Relaxed structures: Ca4Pt3

Films of Ca4Pt3 were cut with (0001) or (10-11) faces. Each has the bulk's composition, and bare surfaces. The in-plane lattice was held at the bulk's, and all atoms relaxed.

Ca4Pt3 (R-3m), relaxed in r2SCAN+SOC (our DFT code):
{"group": "R-3m", "cell": {"a": 4.894, "c": 23.952}, "sites": [["Ca", "6c", 0, 0, 0.1248], ["Ca", "6c", 0, 0, 0.3749], ["Pt", "3a", 0, 0, 0], ["Pt", "6c", 0, 0, 0.2505]]}

Ca4Pt3 (R-3m), relaxed in MS-B86bl (VASP):
{"group": "R-3m", "cell": {"a": 4.963, "c": 24.264}, "sites": [["Ca", "6c", 0, 0, 0.1245], ["Ca", "6c", 0, 0, 0.3746], ["Pt", "3a", 0, 0, 0], ["Pt", "6c", 0, 0, 0.2508]]}

The (0001) surface of Ca4Pt3 (R-3m), 7.9 Å film, relaxed in r2SCAN (our DFT code):
7
Lattice="4.901 0 0 -2.4505 4.2444 0 0 0 18.926" pbc="T T F"
Ca 0 2.83 6.486
Pt 0 0 7.49
Ca 2.451 1.415 8.504
Pt 0 2.83 9.463
Ca 0 0 10.422
Pt 2.451 1.415 11.436
Ca 0 2.83 12.44

The (0001) surface of Ca4Pt3 (R-3m), 7.9 Å film, relaxed in PBEsol (our DFT code):
7
Lattice="4.8571 0 0 -2.4286 4.2064 0 0 0 18.926" pbc="T T F"
Ca 0 2.804 6.514
Pt 0 0 7.53
Ca 2.429 1.402 8.505
Pt 0 2.804 9.463
Ca 0 0 10.421
Pt 2.429 1.402 11.396
Ca 0 2.804 12.412

The (0001) surface of Ca4Pt3 (R-3m), 7.9 Å film, relaxed in r2SCAN+SOC (our DFT code):
7
Lattice="4.8936 0 0 -2.4468 4.238 0 0 0 18.926" pbc="T T F"
Ca 0 2.825 6.49
Pt 0 0 7.499
Ca 2.447 1.413 8.5
Pt 0 2.825 9.463
Ca 0 0 10.426
Pt 2.447 1.413 11.427
Ca 0 2.825 12.436

The (0001) surface of Ca4Pt3 (R-3m), 7.9 Å film, relaxed in MS-B86bl (VASP):
7
Lattice="4.9638 0 0 -2.4819 4.2988 0 0 0 18.926" pbc="T T F"
Ca 0 2.866 6.453
Pt 0 0 7.476
Ca 2.482 1.433 8.496
Pt 0 2.866 9.463
Ca 0 0 10.43
Pt 2.482 1.433 11.45
Ca 0 2.866 12.473

The (10-11) surface of Ca4Pt3 (R-3m), 8.3 Å film, relaxed in r2SCAN+SOC (our DFT code):
14
Lattice="8.4703 0.0049 0 -1.4163 4.6841 0 0 0 20.2503" pbc="T T F"
Ca 0.9 0.272 6.482
Pt 5.46 4.207 7.315
Ca 2.765 3.392 7.409
Pt 0.078 2.58 8.06
Ca 5.677 1.716 8.544
Pt 2.689 0.813 8.843
Ca 6.997 4.672 9.708
Ca 1.478 3.003 10.542
Pt 7.202 2.178 11.408
Ca 4.214 1.274 11.706
Pt 1.343 0.406 12.191
Ca 5.71 4.283 12.841
Pt 3.015 3.468 12.935
Ca 0.521 2.714 13.768

The (10-11) surface of Ca4Pt3 (R-3m), 8.3 Å film, relaxed in MS-B86bl (VASP):
14
Lattice="8.5798 0.0014 0 -1.4367 4.7513 0 0 0 20.2503" pbc="T T F"
Ca 0.893 0.27 6.442
Pt 5.5 4.256 7.249
Ca 2.783 3.435 7.369
Pt 0.101 2.623 8.056
Ca 5.762 1.742 8.501
Pt 2.688 0.813 8.805
Ca 7.077 4.733 9.685
Ca 1.504 3.048 10.565
Pt 7.33 2.216 11.445
Ca 4.256 1.287 11.749
Pt 1.337 0.404 12.194
Ca 5.798 4.346 12.881
Pt 3.081 3.525 13.002
Ca 0.545 2.758 13.809
